Relaxed structures: Se

In pure Se, every Se atom was replaced by S or Te. Each began in the structure of Se, and the atoms and the lattice relaxed within its symmetry.

Se (P21), relaxed in rVV10 (Quantum ESPRESSO):
{"group": "P2_1", "cell": {"a": 4.223, "b": 6.401, "c": 4.235, "beta": 90.26}, "sites": [["Se", "2a", 0.0308, 0.4996, 0.3026], ["Se", "2a", 0.3033, 0.7498, 0.9711]]}

Se (P21), relaxed in LDA (our DFT code):
{"group": "P2_1", "cell": {"a": 3.94, "b": 6.265, "c": 3.94, "beta": 90.06}, "sites": [["Se", "2a", 0.0252, 0.7497, 0.3209], ["Se", "2a", 0.3207, 0.9997, 0.9752]]}

S (C2221), unstable to distortion according to a learned potential, relaxed in rVV10 (Quantum ESPRESSO):
{"group": "C222_1", "cell": {"a": 5.164, "b": 8.149, "c": 4.668}, "sites": [["S", "8c", 0.1786, 0.0991, 0.6702]]}

S (C2221), unstable to distortion according to a learned potential, relaxed in HSE06+D3(BJ) (our DFT code):
{"group": "C222_1", "cell": {"a": 5.19, "b": 7.937, "c": 4.701}, "sites": [["S", "8c", 0.17, 0.0974, 0.6519]]}

Te (P41), relaxed in rVV10 (Quantum ESPRESSO) (doubtful):
{"group": "P4_1", "cell": {"a": 4.42, "c": 7.364}, "sites": [["Te", "4a", 0.1456, 0.459, 0.0003]]}

Te (P41), relaxed in LDA (our DFT code):
{"group": "P4_1", "cell": {"a": 4.173, "c": 7.089}, "sites": [["Te", "4a", 0.1271, 0.4635, 0.0003]]}

Te (P41), relaxed in BEEF-vdW (VASP):
{"group": "P4_1", "cell": {"a": 4.681, "c": 7.34}, "sites": [["Te", "4a", 0.1789, 0.4688, 0.0003]]}
